Crystal record: Ta3NbCo2 (Fmm2)

Ta3NbCo2 was derived from Ta3WCo2 (Fmm2; itself made from Ta3MoCo2 by substitution) by replacing W by Nb.

We optimised the atoms and lattice with plane-wave r2SCAN in our DFT code, keeping the symmetry. For comparison we relaxed it with the hybrid HSE06 (our DFT code), PBEsol (our DFT code) and the machine-learned potential PET-OMat-S.

Computing times, on virtual CPUs of a shared AMD EPYC server
Method | k-points | One run
r2SCAN (our DFT code) | 10×10×10 | 1.8 min on 1 CPU
PBEsol (our DFT code) | 10×10×10 | 68 s on 1 CPU
r2SCAN (our DFT code, second run) | 10×10×10 | 79 s on 1 CPU
MS0 (VASP) | 10×10×10 | not given
HSE06 (our DFT code) | 8×8×8 | 81 s on 6 CPUs
PET-OMat-S | n/a | under 1 s on 1 CPU
One run is the wall time to compute the 6-atom cell from scratch, at fixed geometry with those k-points, plus any analysis of its bands, orbitals and charges, which differs between methods.

The properties listed below are for a state with no moment on Co. HSE06 tends to make a metal's bands too wide and its moments too large, so a GGA is often nearer to measurement. The density of states is a broadened average over interpolated bands, and can be 20% or more from the value at the Fermi level itself.

The crystal is orthorhombic (Fmm2). Its primitive cell in extended XYZ format, in Å:
6
Lattice="0 4.3257 4.2717 2.4877 0 4.2717 2.4877 4.3257 0" pbc="T T T"
Co 1.244 2.163 2.137
Co 3.732 6.488 6.409
Ta 2.488 4.326 7.168
Ta 2.488 5.721 4.27
Ta 2.488 2.931 4.27
Nb 2.488 4.326 1.376

Formation energy (eV/atom): r2SCAN gives −0.166, HSE06 gives −0.034, PBEsol gives −0.251, PET-OMat-S gives −0.224
Volume per atom (Å³): r2SCAN gives 15.32, HSE06 gives 15.22, PBEsol gives 15.06, PET-OMat-S gives 15.59
Bulk modulus (GPa): HSE06 gives 234, PBEsol gives 234, PET-OMat-S gives 209
Density of states at E_F (states/eV per atom): r2SCAN gives 0.83, HSE06 gives 0.61, PBEsol gives 0.84
Shear modulus (GPa): HSE06 gives 63, PBEsol gives 81, PET-OMat-S gives 66
Debye temperature from elasticity (K): HSE06 gives 292, PBEsol gives 328, PET-OMat-S gives 297
Highest phonon at Γ (cm⁻¹): r2SCAN gives 324, HSE06 gives 326, PBEsol gives 330, PET-OMat-S gives 300

It has no band gap in r2SCAN, and the states at the Fermi level are mainly Ta d and Co d. It has none in HSE06 either.

At 0 K, r2SCAN finds no imaginary vibration at the zone centre.